Relaxed structures: MoSSe

Sheets with different numbers of (001) layers were taken from layered MoSSe, stacked as in the bulk. Indices refer to the conventional cell of the ordered crystal (Pm). On the hexagonal axes of the simpler crystal in which S and Se aren't told apart, (001) is of the type {0001}. Each sheet stands free in vacuum, and its atoms and in-plane lattice relaxed.

MoSSe (Pm), relaxed in PBE+D3(BJ) (VASP):
{"group": "Pm", "cell": {"a": 5.56, "b": 3.212, "c": 12.428, "beta": 90.0}, "sites": [["Mo", "1a", 0.1668, 0, 0.7425], ["Mo", "1a", 0.8396, 0, 0.2525], ["Mo", "1b", 0.3278, 0.5, 0.2524], ["Mo", "1b", 0.666, 0.5, 0.7427], ["S", "1a", 0.1674, 0, 0.1274], ["S", "1a", 0.1675, 0, 0.3775], ["S", "1a", 0.8333, 0, 0.6197], ["S", "1b", 0.3326, 0.5, 0.6193], ["Se", "1a", 0.8337, 0, 0.8802], ["Se", "1b", 0.3323, 0.5, 0.8806], ["Se", "1b", 0.6664, 0.5, 0.1168], ["Se", "1b", 0.6664, 0.5, 0.3885]]}

A sheet of MoSSe (Pm), 2 layers, relaxed in PBE+D3(BJ) (VASP):
12
Lattice="5.5638 0 0 0 3.2144 0 0 0 22.4927" pbc="T T F"
Se 4.636 0 6.488
Se 1.855 1.607 6.487
Mo 0.929 0 8.199
Mo 3.709 1.607 8.201
S 4.64 0 9.731
S 1.852 1.607 9.733
Se 3.706 1.607 12.631
S 0.929 0 12.765
Mo 4.668 0 14.321
Mo 1.823 1.607 14.319
S 0.93 0 15.871
Se 3.704 1.607 16.015
